Computed properties of Ga3In4BN8 (P3m1)

This crystal was built from Ga3Al4BN8 (P3m1; itself made from GaN by substitution) by replacing Al by In.

How was it computed?
Structure relaxed by r2SCAN in the program VASP. Also run on that structure: the hybrid HSE06 (VASP).

Computing times, on virtual CPUs of a shared Intel Xeon server
Method | k-points | One run
r2SCAN (VASP) | 11×11×2 | 2.6 min on 8 CPUs
PBE0 (VASP) | 6×6×1 | 10 min on 16 CPUs
HSE06 (VASP) | 6×6×1 | 16 min on 16 CPUs
One run is the wall time to compute the 16-atom cell from scratch, at fixed geometry with those k-points, plus any analysis of its bands, orbitals and charges, which differs between methods.

A machine-learned potential finds that this structure, once disturbed, distorts and gains at least 87 meV per atom.

Where are the atoms?
The crystal is trigonal (P3m1). Its primitive cell in fractional coordinates:
a, b, c = 3.313, 3.313, 21.666 Å; α, β, γ = 90°, 90°, 120°
B 0.3333 0.6667 0.5167
N 0.6667 0.3333 0.2363
N 0.3333 0.6667 0.0959
N 0.6667 0.3333 0.4931
N 0.3333 0.6667 0.3533
N 0.6667 0.3333 0.7012
N 0.3333 0.6667 0.5847
N 0.6667 0.3333 0.957
N 0.3333 0.6667 0.8186
In 0.6667 0.3333 0.1365
In 0.6667 0.3333 0.3933
In 0.6667 0.3333 0.8587
In 0.3333 0.6667 0.9975
Ga 0.3333 0.6667 0.2651
Ga 0.6667 0.3333 0.6118
Ga 0.3333 0.6667 0.7304

What is known of its stability?
At 0 K, the machine-learned potential PET-OMat-S finds it unstable, with imaginary vibration at the zone centre (down to 257i cm⁻¹).

What does the calculation predict?
Property | r2SCAN | HSE06
Band gap (eV) | 0.52 | 1.24
Formation energy (eV/atom) | −0.196 | n/a
Volume per atom (Å³) | 12.87 | n/a
Harmonic-mean electron mass (m_e) | 0.104 | n/a

In r2SCAN the gap is direct; the valence edge is mainly N p; the conduction edge is mainly N s and In s. PBE0 typically makes a semiconductor's gap 0.5 eV too wide. The hybrid PBE0 in the program VASP disagrees on the band gap, giving 1.89 eV. The machine-learned potential PET-OMat-S disagrees on the formation energy, giving −0.055 eV/atom.